NaZnTeH (R-3m)

This crystal was derived from NaZnSeH (R-3m) by replacing Se by Te.

Method
The geometry is from r2SCAN (our DFT code, 500 eV cutoff) under symmetry constraints. Single-point runs followed with the hybrid HSE06 (our DFT code). Values from PBEsol (our DFT code) and the machine-learned potential PET-OMat-S+D3(BJ) follow a separate relaxation.

Computing times, on virtual CPUs of a shared AMD EPYC server
Method | k-points | One run
r2SCAN (our DFT code) | 7×7×7 | 47 s on 1 CPU
PBEsol (our DFT code) | 7×7×7 | 35 s on 1 CPU
r2SCAN+D4 (our DFT code) | 7×7×7 | 24 s on 1 CPU
TASK (VASP) | 7×7×7 | not given
HSE06 (our DFT code) | 4×4×4 | 29 s on 2 CPUs
DSH (VASP) | 4×4×4 | not given
HSE06+BSE (VASP) | 7×7×7 | not given
PET-OMat-S+D3(BJ) | n/a | 1 s on 1 CPU
One run is the wall time to compute the 8-atom cell from scratch, at fixed geometry with those k-points, plus any analysis of its bands, orbitals and charges, which differs between methods. One run of DSH (VASP) leaves out the run for its permittivity. The time of a method with +BSE in its name includes its semilocal bands and screening, but not the run whose gap it borrows.

Spin-orbit coupling is left out of the properties listed below, though the crystal holds Te.

Structure
The crystal is trigonal (R-3m). Its primitive cell in extended XYZ format, in Å:
8
Lattice="0 0 4.2568 -0.7611 3.6071 2.1284 -10.5313 -3.4781 -2.1284" pbc="T T T"
H -6.107 -1.289 0
H -5.185 1.418 4.257
Na 0 0 0
Na -5.646 0.064 2.128
Zn -7.671 -1.619 0
Zn -3.622 1.748 4.257
Te -2.328 0.765 2.128
Te -8.964 -0.636 2.128

Zn has 1 H at 1.60 and 3 Te at 2.68 Å.

Properties
Property | r2SCAN | HSE06 | PBEsol | PET-OMat-S+D3(BJ)
Band gap (eV) | 2.58 | 3.02 | 2.02 | n/a
Formation energy (eV/atom) | −0.548 | n/a | −0.419 | −0.439
Volume per atom (Å³) | 21.62 | n/a | 21.16 | 20.77
Mean static permittivity | 11.4 | n/a | 12.0 | n/a
Bulk modulus (GPa) | n/a | n/a | 28 | 29
Harmonic-mean electron mass (m_e) | 0.315 | n/a | 0.302 | n/a

In r2SCAN the gap is indirect; the valence edge is mainly Te p and H s. Excitons were added by the Bethe-Salpeter equation (HSE06+BSE, in VASP), on r2SCAN bands moved rigidly to the gap of HSE06. The equation's k-mesh and limited bands can put its refractive index 5% off, or 10% near the absorption edge. HSE06's gap is often 1 to 3 eV too narrow in a wide-gap crystal, and about 1 eV in a thin film, which puts the excitons too low by as much, and an index up to 15% too high. In HSE06+BSE, the mean refractive index at 589 nm is 2.83.

Stability
At 0 K, r2SCAN finds no imaginary vibration at the zone centre.